Relaxed structures: GdV2O4

In GdV2O4, one Gd atom in 4 was replaced by La or Ta. All runs used one cell of 28 atoms, in which the atoms and the lattice relaxed.

GdV2O4 (I41/amd), spin-polarized, not the ground state, relaxed in PBEsol:
{"group": "I4_1/amd", "origin": 2, "cell": {"a": 6.735, "c": 6.779}, "sites": [["Gd", "4a", 0, 0.25, 0.875], ["O", "16h", 0, 0.071, 0.21], ["V", "8d", 0, 0, 0.5]]}

GdV2O4 (I41/amd), spin-polarized, not the ground state, relaxed in HSE06:
{"group": "I4_1/amd", "origin": 2, "cell": {"a": 6.804, "c": 6.987}, "sites": [["Gd", "4a", 0, 0.25, 0.875], ["O", "16h", 0, 0.0664, 0.2144], ["V", "8d", 0, 0, 0.5]]}

La substituting for Gd in GdV2O4 (I41/amd), 1 in 4, spin-polarized, not the ground state, relaxed in PBEsol:
{"group": "P-4m2", "cell": {"a": 6.77, "c": 6.856}, "sites": [["Gd", "1a", 0, 0, 0], ["Gd", "2g", 0, 0.5, 0.7492], ["La", "1c", 0.5, 0.5, 0.5], ["O", "4j", 0, 0.1798, 0.6639], ["O", "4j", 0, 0.3202, 0.0859], ["O", "4k", 0.1731, 0.5, 0.4107], ["O", "4k", 0.3188, 0.5, 0.8405], ["V", "4j", 0, 0.2493, 0.3748], ["V", "4k", 0.2481, 0.5, 0.1243]]}

La substituting for Gd in GdV2O4 (I41/amd), 1 in 4, spin-polarized, not the ground state, relaxed in HSE06:
{"group": "P-4m2", "cell": {"a": 6.83, "c": 7.062}, "sites": [["Gd", "1a", 0, 0, 0], ["Gd", "2g", 0, 0.5, 0.7517], ["La", "1c", 0.5, 0.5, 0.5], ["O", "4j", 0, 0.1847, 0.6575], ["O", "4j", 0, 0.3142, 0.0917], ["O", "4k", 0.177, 0.5, 0.4071], ["O", "4k", 0.3141, 0.5, 0.8424], ["V", "4j", 0, 0.2506, 0.3745], ["V", "4k", 0.2493, 0.5, 0.1243]]}

Ta substituting for Gd in GdV2O4 (I41/amd), 1 in 4, spin-polarized, not the ground state, relaxed in PBEsol:
{"group": "P-4m2", "cell": {"a": 6.696, "c": 6.628}, "sites": [["Gd", "1a", 0, 0, 0], ["Gd", "2g", 0, 0.5, 0.7638], ["O", "4j", 0, 0.1787, 0.668], ["O", "4j", 0, 0.3226, 0.084], ["O", "4k", 0.1969, 0.5, 0.4295], ["O", "4k", 0.326, 0.5, 0.8188], ["Ta", "1c", 0.5, 0.5, 0.5], ["V", "4j", 0, 0.2512, 0.3755], ["V", "4k", 0.258, 0.5, 0.1261]]}

Ta substituting for Gd in GdV2O4 (I41/amd), 1 in 4, spin-polarized, not the ground state, relaxed in HSE06:
{"group": "P-4m2", "cell": {"a": 6.78, "c": 6.894}, "sites": [["Gd", "1a", 0, 0, 0], ["Gd", "2g", 0, 0.5, 0.7591], ["O", "4j", 0, 0.1841, 0.6654], ["O", "4j", 0, 0.3185, 0.0863], ["O", "4k", 0.2173, 0.5, 0.4222], ["O", "4k", 0.3233, 0.5, 0.8182], ["Ta", "1c", 0.5, 0.5, 0.5], ["V", "4j", 0, 0.2445, 0.3745], ["V", "4k", 0.2531, 0.5, 0.1219]]}
